Relaxed structures: RhTe6Cl3

One point defect at a time was put into RhTe6Cl3: Te vacancy; Cl interstitial; Te interstitial. The perfect cell has 40 atoms. Its lattice was held, and the atoms relaxed.

RhTe6Cl3 (R-3c), relaxed in r2SCAN+rVV10:
{"group": "R-3c", "cell": {"a": 14.398, "c": 9.689}, "sites": [["Cl", "18e", 0, 0.2683, 0.75], ["Rh", "6a", 0, 0, 0.25], ["Te", "36f", 0.0782, 0.1766, 0.0941]]}

A neutral Te vacancy in RhTe6Cl3 (R-3c), 40-atom cell, relaxed in r2SCAN+D3(BJ):
39
Lattice="7.2023 -4.1583 6.4691 -7.2023 -4.1583 6.4691 0 -8.3165 -6.4691" pbc="T T T"
Rh -0.023 -8.347 -4.042
Te -0.205 -10.554 -2.513
Te 1.972 -7.375 -2.548
Te -1.799 -7.093 -2.492
Te 0.108 -2.188 -0.975
Te 5.237 -11.466 -0.943
Te -5.353 -11.274 -0.928
Te 1.764 -9.6 -0.755
Te -2.008 -9.246 -0.635
Te 0.17 -6.143 -0.642
Rh 0.059 -8.388 0.834
Cl -1.794 -4.966 0.823
Cl -2.047 -11.643 0.869
Cl 3.791 -7.946 0.925
Te 0.117 -10.66 2.266
Cl 3.357 -12.415 2.394
Cl -5.285 -9.157 2.442
Te 1.775 -7.273 2.409
Cl 1.874 -3.357 2.482
Te -1.309 -7.164 2.864
Cl 5.158 -7.388 4.034
Cl -3.342 -4.121 4.007
Te -1.827 -9.636 4.074
Te 1.975 -9.513 4.143
Cl -1.874 -13.199 4.169
Cl 1.84 -11.85 5.594
Rh 0.016 -8.437 5.565
Cl -3.816 -8.341 5.656
Cl 1.552 -4.975 5.74
Te 1.91 -7.225 6.963
Te -1.755 -7.062 6.993
Te -0.153 -10.47 7.144
Te 5.347 -5.377 7.34
Te -0.129 -14.458 7.391
Te -5.262 -5.174 7.357
Te 1.876 -9.492 8.931
Te -1.967 -9.198 8.929
Te 0.18 -6.124 8.918
Rh 0.011 -8.283 10.454

A neutral Te vacancy in RhTe6Cl3 (R-3c), 40-atom cell, relaxed in rVV10:
39
Lattice="7.2452 -4.183 6.5968 -7.2452 -4.183 6.5968 0 -8.3661 -6.5968" pbc="T T T"
Rh -0.013 -8.417 -4.132
Te -0.181 -10.664 -2.557
Te 2.016 -7.422 -2.605
Te -1.837 -7.141 -2.559
Te 5.236 -11.546 -0.96
Te 0.105 -2.251 -0.992
Te -5.365 -11.351 -0.942
Te 1.825 -9.658 -0.745
Te -2.04 -9.336 -0.663
Te 0.196 -6.16 -0.695
Rh 0.045 -8.426 0.828
Cl -2.115 -11.758 0.9
Cl 3.842 -7.987 0.884
Cl -1.759 -4.891 0.95
Te 0.101 -10.725 2.311
Cl 3.315 -12.494 2.44
Cl -5.315 -9.153 2.5
Te 1.731 -7.246 2.482
Cl 1.963 -3.447 2.533
Te -1.352 -7.113 2.845
Cl 5.136 -7.497 4.123
Cl -3.299 -4.169 4.106
Cl -1.925 -13.254 4.204
Te -1.867 -9.643 4.155
Te 1.994 -9.546 4.21
Cl 1.915 -11.945 5.719
Rh 0.02 -8.478 5.703
Cl -3.91 -8.336 5.739
Cl 1.611 -4.961 5.834
Te 1.955 -7.262 7.128
Te -1.789 -7.087 7.151
Te -0.145 -10.57 7.277
Te -0.134 -14.528 7.529
Te 5.357 -5.44 7.489
Te -5.263 -5.25 7.505
Te 1.915 -9.585 9.115
Te -2.007 -9.289 9.107
Te 0.172 -6.139 9.119
Rh 0.009 -8.357 10.667

A neutral Te vacancy in RhTe6Cl3 (R-3c), 40-atom cell, relaxed in r2SCAN+rVV10:
39
Lattice="7.199 -4.1563 6.4596 -7.199 -4.1563 6.4596 0 -8.3127 -6.4596" pbc="T T T"
Rh -0.022 -8.34 -4.038
Te -0.211 -10.542 -2.507
Te 1.973 -7.373 -2.545
Te -1.793 -7.084 -2.488
Te 0.112 -2.187 -0.974
Te 5.233 -11.466 -0.943
Te -5.353 -11.268 -0.922
Te 1.76 -9.596 -0.753
Te -2.011 -9.231 -0.617
Te 0.165 -6.131 -0.628
Rh 0.066 -8.379 0.843
Cl -1.819 -4.975 0.803
Cl -2.039 -11.641 0.869
Cl 3.792 -7.944 0.913
Te 0.13 -10.657 2.26
Cl 3.354 -12.413 2.391
Cl -5.285 -9.147 2.437
Te 1.8 -7.278 2.408
Cl 1.859 -3.364 2.47
Te -1.286 -7.17 2.898
Cl 5.157 -7.377 4.024
Cl -3.343 -4.106 3.993
Te -1.827 -9.652 4.068
Te 1.983 -9.516 4.141
Cl -1.873 -13.19 4.165
Rh 0.017 -8.43 5.548
Cl 1.824 -11.855 5.577
Cl -3.814 -8.349 5.651
Cl 1.541 -4.958 5.729
Te 1.909 -7.217 6.946
Te -1.755 -7.053 6.975
Te -0.16 -10.467 7.13
Te 5.344 -5.379 7.333
Te -0.133 -14.447 7.38
Te -5.254 -5.175 7.351
Te 1.876 -9.489 8.913
Te -1.97 -9.185 8.912
Te 0.183 -6.117 8.905
Rh 0.012 -8.278 10.435

A neutral Cl interstitial in RhTe6Cl3 (R-3c), 40-atom cell, relaxed in r2SCAN+D3(BJ):
41
Lattice="7.2023 -4.1583 6.4691 -7.2023 -4.1583 6.4691 0 -8.3165 -6.4691" pbc="T T T"
Rh -0.033 -8.28 -4.019
Cl -3.574 -10.392 -3.232
Te -0.25 -10.468 -2.481
Te 1.991 -7.368 -2.527
Te -1.786 -6.941 -2.499
Te 5.362 -11.362 -1.022
Te -5.219 -11.492 -0.89
Te 0.061 -2.199 -0.876
Te 1.827 -9.546 -0.717
Te 0.218 -6.086 -0.677
Te -1.974 -9.161 -0.642
Cl 3.919 -8.136 0.624
Cl -1.99 -11.549 0.798
Rh 0.046 -8.281 0.83
Cl -1.792 -4.873 0.906
Cl 3.463 -11.56 1.828
Te 0.101 -10.5 2.309
Te -1.915 -7.277 2.34
Te 1.925 -7.102 2.341
Cl -5.187 -9.131 2.422
Cl 1.808 -3.458 2.577
Cl -1.757 -13.165 3.898
Te -1.874 -9.52 4.133
Te 1.966 -9.346 4.134
Cl 5.238 -7.491 4.054
Te -0.05 -6.123 4.165
Cl -3.412 -5.064 4.648
Cl 1.843 -11.75 5.569
Rh 0.005 -8.341 5.645
Cl 2.041 -5.073 5.677
Cl -3.868 -8.487 5.852
Te 2.025 -7.461 7.116
Te -0.167 -10.537 7.152
Te -1.775 -7.077 7.192
Te -0.009 -14.424 7.351
Te 5.27 -5.131 7.365
Te -5.311 -5.26 7.497
Te 1.837 -9.681 8.973
Te -1.94 -9.254 9.002
Te 0.302 -6.155 8.956
Rh 0.084 -8.343 10.494

A neutral Cl interstitial in RhTe6Cl3 (R-3c), 40-atom cell, relaxed in r2SCAN+rVV10:
41
Lattice="7.199 -4.1563 6.4596 -7.199 -4.1563 6.4596 0 -8.3127 -6.4596" pbc="T T T"
Rh -0.035 -8.279 -4.014
Cl -3.574 -10.386 -3.228
Te -0.254 -10.467 -2.479
Te 1.991 -7.368 -2.525
Te -1.789 -6.939 -2.497
Te 5.355 -11.36 -1.024
Te -5.22 -11.477 -0.885
Te 0.07 -2.2 -0.879
Te 1.826 -9.547 -0.716
Te 0.22 -6.083 -0.675
Te -1.976 -9.159 -0.638
Cl 3.923 -8.132 0.62
Cl -1.991 -11.551 0.8
Rh 0.047 -8.279 0.829
Cl -1.792 -4.863 0.91
Cl 3.456 -11.553 1.823
Te 0.104 -10.497 2.306
Te -1.917 -7.276 2.335
Te 1.925 -7.095 2.335
Cl -5.187 -9.122 2.42
Cl 1.808 -3.461 2.567
Cl -1.757 -13.154 3.898
Cl 5.238 -7.493 4.046
Te -1.874 -9.519 4.13
Te 1.969 -9.339 4.13
Te -0.053 -6.117 4.159
Cl -3.404 -5.062 4.643
Cl 1.844 -11.751 5.556
Rh 0.005 -8.336 5.636
Cl 2.041 -5.063 5.667
Cl -3.872 -8.483 5.846
Te -0.168 -10.532 7.14
Te 2.027 -7.457 7.103
Te -1.774 -7.067 7.181
Te -0.019 -14.416 7.344
Te 5.271 -5.139 7.35
Te -5.303 -5.255 7.489
Te 0.306 -6.148 8.944
Te 1.84 -9.676 8.962
Te -1.94 -9.247 8.99
Rh 0.087 -8.336 10.479

A neutral Te interstitial in RhTe6Cl3 (R-3c), 40-atom cell, relaxed in r2SCAN+D3(BJ):
41
Lattice="7.2023 -4.1583 6.4691 -7.2023 -4.1583 6.4691 0 -8.3165 -6.4691" pbc="T T T"
Rh -0.006 -8.198 -4.076
Te 0.047 -10.4 -2.567
Te 1.947 -7.115 -2.617
Te -1.849 -7.096 -2.485
Te 0.327 -2.053 -0.98
Te 5.193 -11.459 -0.94
Te -5.464 -10.925 -0.941
Te 1.981 -9.33 -0.767
Te 0.096 -6.008 -0.751
Te -1.831 -9.273 -0.675
Cl -1.704 -11.7 0.729
Cl -2.006 -4.944 0.735
Rh 0.109 -8.207 0.759
Cl 3.948 -8.192 0.879
Te -1.934 -7.346 2.219
Te 0.316 -10.418 2.257
Te 1.889 -6.914 2.293
Cl 2.06 -3.118 2.368
Cl -5.491 -8.865 2.523
Cl 3.327 -13.287 2.877
Te -3.287 -3.417 3.696
Cl -2.021 -13.249 4.04
Te -1.773 -9.573 4.03
Te -0.175 -6.018 4.034
Te 2.027 -9.115 4.125
Cl 5.468 -7.488 4.121
Cl -3.289 -5.635 4.795
Cl 1.974 -11.488 5.587
Rh -0.057 -8.22 5.566
Cl 1.833 -4.725 5.557
Cl -3.851 -8.773 5.844
Te 1.844 -7.132 7.017
Te -0.158 -10.433 7.062
Te -1.928 -7.166 7.159
Te 5.523 -5.406 7.275
Te -0.374 -14.287 7.434
Te -5.194 -4.814 7.356
Te 1.84 -9.267 8.834
Te 0.005 -6.006 8.91
Te -1.918 -9.293 8.998
Rh 0.011 -8.176 10.453

A neutral Te interstitial in RhTe6Cl3 (R-3c), 40-atom cell, relaxed in rVV10:
41
Lattice="7.2452 -4.183 6.5968 -7.2452 -4.183 6.5968 0 -8.3661 -6.5968" pbc="T T T"
Rh -0.009 -8.247 -4.158
Te 1.98 -7.142 -2.68
Te 0.056 -10.484 -2.612
Te -1.883 -7.117 -2.538
Te 5.191 -11.521 -0.956
Te -5.494 -10.968 -0.952
Te 0.327 -2.096 -0.996
Te 2.026 -9.382 -0.781
Te 0.106 -6.009 -0.767
Te -1.856 -9.326 -0.683
Cl -1.756 -11.808 0.751
Rh 0.12 -8.245 0.772
Cl -2.025 -4.908 0.767
Cl 4.035 -8.277 0.934
Te 0.327 -10.507 2.295
Te -1.961 -7.371 2.262
Te 1.935 -6.938 2.341
Cl 2.097 -3.195 2.404
Cl -5.5 -8.848 2.562
Cl 3.311 -13.326 2.895
Te -3.282 -3.414 3.745
Cl -2.055 -13.261 4.12
Te -1.803 -9.649 4.1
Te -0.164 -6.03 4.118
Te 2.072 -9.182 4.202
Cl 5.445 -7.585 4.21
Cl -3.29 -5.674 4.897
Cl 2.022 -11.615 5.7
Rh -0.058 -8.276 5.672
Cl 1.886 -4.7 5.685
Cl -3.936 -8.867 5.966
Te -0.161 -10.533 7.187
Te 1.869 -7.17 7.156
Te -1.969 -7.215 7.295
Te 5.523 -5.451 7.421
Te -5.204 -4.857 7.499
Te -0.383 -14.344 7.586
Te 1.861 -9.349 9.009
Te -0.012 -6.023 9.086
Te -1.952 -9.381 9.176
Rh 0.002 -8.231 10.661

A neutral Te interstitial in RhTe6Cl3 (R-3c), 40-atom cell, relaxed in r2SCAN+rVV10:
41
Lattice="7.199 -4.1563 6.4596 -7.199 -4.1563 6.4596 0 -8.3127 -6.4596" pbc="T T T"
Rh -0.005 -8.195 -4.07
Te 0.045 -10.396 -2.563
Te 1.949 -7.113 -2.614
Te -1.85 -7.091 -2.484
Te 0.336 -2.056 -0.98
Te 5.19 -11.457 -0.939
Te -5.459 -10.919 -0.938
Te 1.981 -9.327 -0.763
Te -1.833 -9.267 -0.671
Te 0.097 -6.002 -0.75
Cl -1.697 -11.706 0.717
Cl -2.011 -4.935 0.729
Rh 0.108 -8.2 0.758
Cl 3.948 -8.182 0.878
Te -1.937 -7.341 2.212
Te 0.32 -10.413 2.253
Te 1.886 -6.901 2.289
Cl 2.061 -3.124 2.366
Cl -5.486 -8.852 2.521
Cl 3.326 -13.286 2.875
Te -3.283 -3.424 3.691
Cl -2.018 -13.237 4.035
Te -1.775 -9.569 4.024
Te -0.182 -6.009 4.03
Te 2.028 -9.104 4.121
Cl 5.47 -7.492 4.107
Cl -3.302 -5.648 4.785
Cl 1.972 -11.485 5.575
Rh -0.061 -8.213 5.558
Cl 1.833 -4.716 5.552
Cl -3.853 -8.774 5.843
Te -0.166 -10.428 7.048
Te 1.846 -7.13 7.004
Te -1.926 -7.156 7.152
Te 5.523 -5.409 7.264
Te -5.187 -4.811 7.35
Te -0.375 -14.278 7.426
Te 1.836 -9.268 8.817
Te 0.011 -6.001 8.901
Te -1.92 -9.286 8.989
Rh 0.014 -8.173 10.439
